Relaxed structures: Zn6S5Se

The amount of As in Zn6S5Se was varied, by putting it in place of one S atom (site 1 of 5) in cells of 36 and 12 atoms. In each cell the atoms and the lattice relaxed.

As substituting for S (site 1 of 5) in Zn6S5Se (P3m1), 6.67% As, relaxed in r2SCAN (VASP):
{"group": "P31m", "cell": {"a": 6.643, "c": 19.05}, "sites": [["As", "1a", 0, 0, 0.8807], ["S", "1a", 0, 0, 0.2088], ["S", "1a", 0, 0, 0.5375], ["S", "2b", "1/3", "2/3", 0.2101], ["S", "2b", "1/3", "2/3", 0.5354], ["S", "2b", "1/3", "2/3", 0.88], ["S", "3c", 0, 0.3326, 0.3729], ["S", "3c", 0, 0.336, 0.0465], ["Se", "3c", 0, 0.3368, 0.708], ["Zn", "1a", 0, 0, 0.0054], ["Zn", "1a", 0, 0, 0.3312], ["Zn", "1a", 0, 0, 0.6601], ["Zn", "2b", "1/3", "2/3", 0.0049], ["Zn", "2b", "1/3", "2/3", 0.3324], ["Zn", "2b", "1/3", "2/3", 0.657], ["Zn", "3c", 0, 0.3319, 0.4952], ["Zn", "3c", 0, 0.3351, 0.1688], ["Zn", "3c", 0, 0.3381, 0.8376]]}

As substituting for S (site 1 of 5) in Zn6S5Se (P3m1), 6.67% As, relaxed in PBEsol (GPAW):
{"group": "P31m", "cell": {"a": 6.601, "c": 18.939}, "sites": [["As", "1a", 0, 0, 0.8808], ["S", "1a", 0, 0, 0.2086], ["S", "1a", 0, 0, 0.5376], ["S", "2b", "1/3", "2/3", 0.2102], ["S", "2b", "1/3", "2/3", 0.5351], ["S", "2b", "1/3", "2/3", 0.8801], ["S", "3c", 0, 0.6639, 0.0465], ["S", "3c", 0, 0.6677, 0.3728], ["Se", "3c", 0, 0.6628, 0.7082], ["Zn", "1a", 0, 0, 0.0059], ["Zn", "1a", 0, 0, 0.331], ["Zn", "1a", 0, 0, 0.6603], ["Zn", "2b", "1/3", "2/3", 0.0046], ["Zn", "2b", "1/3", "2/3", 0.3325], ["Zn", "2b", "1/3", "2/3", 0.6564], ["Zn", "3c", 0, 0.661, 0.8376], ["Zn", "3c", 0, 0.6648, 0.1689], ["Zn", "3c", 0, 0.6685, 0.4952]]}

As substituting for S (site 1 of 5) in Zn6S5Se (P3m1), 20% As, relaxed in r2SCAN (VASP):
12
Lattice="1.9112 -3.3103 0 -3.8224 0 0 0 0 -19.3985" pbc="T T T"
As 0 -2.207 -17.152
Zn 0 0 -16.06
Se 0 0 -13.635
Zn 0 -2.207 -12.677
S 0 -2.207 -10.361
Zn 0 0 -9.574
S 0 0 -7.246
Zn 0 -2.207 -6.456
S 0 -2.207 -4.129
Zn 0 0 -3.339
S 0 0 -1.013
Zn 0 -2.207 -0.202

As substituting for S (site 1 of 5) in Zn6S5Se (P3m1), 20% As, relaxed in PBEsol (GPAW):
12
Lattice="1.8977 -3.2868 0 -3.7953 0 0 0 0 -19.3081" pbc="T T T"
As 0 -2.191 -17.083
Zn 0 0 -15.982
Se 0 0 -13.571
Zn 0 -2.191 -12.607
S 0 -2.191 -10.305
Zn 0 0 -9.523
S 0 0 -7.209
Zn 0 -2.191 -6.425
S 0 -2.191 -4.111
Zn 0 0 -3.327
S 0 0 -1.015
Zn 0 -2.191 -0.21
